Crystal record: LiFeRhF6 (P42nm)

The starting structure is that of LiNiRhF6 (P42nm), with Ni replaced by Fe.

VASP relaxed the atoms and the lattice in PBE+U, with PBE PAW potentials (Li_sv, F, Fe_pv, Rh_pv), a 520 eV cutoff, Gaussian smearing of 0.05 eV, U = 5.3 eV on Fe d and 5×5×3 k-points along the computed cell's own vectors. r2SCAN was run once at that geometry, with no U, from the same starting spins. The spins are collinear and spin–orbit coupling is left out, so no moment has an orbital part. An atom's moment is the part within a sphere round it, so the atoms' moments needn't add up to the cell's. In a test, such moments on V to Ni lay typically 0.2 to 0.4 μB from measured ordered moments. In a test, a search of spin orders like the one below ended with antiparallel spins for three in four known antiferromagnets, and with parallel ones for seven in eight ferromagnets.

Computing times, on virtual CPUs of a shared Intel Xeon server
Method | k-points | Work | Runs | Total CPU time
PBE+U (VASP) | 5×5×3 | 1 cell of 18 atoms, relaxed | 3 | 36 min
r2SCAN (VASP) | 5×5×3 | 1 cell of 18 atoms, fixed geometry | 1 | 60 min
A total includes any relaxation, mostly from another method's geometry, and further runs for band edges, spin states, other properties or references, whose cells and meshes can differ.

The PBE+U formation energy is against the pure elements, each relaxed by the same method but with no U on Fe. It includes the fitted corrections of Wang et al. (2021) that the Materials Project uses: −0.462 eV for each F and −2.256 eV for each Fe. In a test on known compounds, such values lay typically 0.05 eV per atom from measured enthalpies, and over 0.18 in one case of ten. It doesn't show whether the crystal is stable against other compounds.

The crystal is tetragonal, P42nm (No. 102), with a = 4.754 Å, c = 9.524 Å. These and the sites are of the conventional cell, and the computed one has 18 atoms.

Element | Site | Position | Spin moment in PBE+U (μB) | Spin moment in r2SCAN (μB)
Li | 2a | 0, 0, 0.9974 | 0.00 | 0.00
F | 4c | 0.1939, 0.8061, 0.4928 | 0.02 | 0.03
F | 4c | 0.1936, 0.8064, 0.1708 | 0.02 | 0.04
F | 4c | 0.2982, 0.2982, 0.3367 | 0.02 | 0.03
Fe | 2a | 0, 0, 0.6689 | 3.79 | 3.76
Rh | 2a | 0, 0, 0.3332 | 0.02 | −0.05

Property | Method and value
Net spin moment of the 18-atom cell | PBE+U gives 8.00 μB, r2SCAN gives 8.00 μB
Formation energy | PBE+U gives −2.438 eV/atom
Volume | PBE+U gives 11.96 Å³ per atom

In PBE+U the state given has parallel spins, and a gap at the computed k-points. Its spins started with sizes of 5 μB on Fe and 1 μB on Rh. The crystal was first relaxed from a start with parallel spins, and one other pattern of signs was then tried at that geometry. The first state is the one given. The other had antiparallel spins that cancel, and lay within 1 meV per atom of Fe of it, above or below. So small a difference leaves the true order open. The relaxation kept the symmetry of the atoms and their starting spins. Any distortions of under 0.02 Å were then averaged out.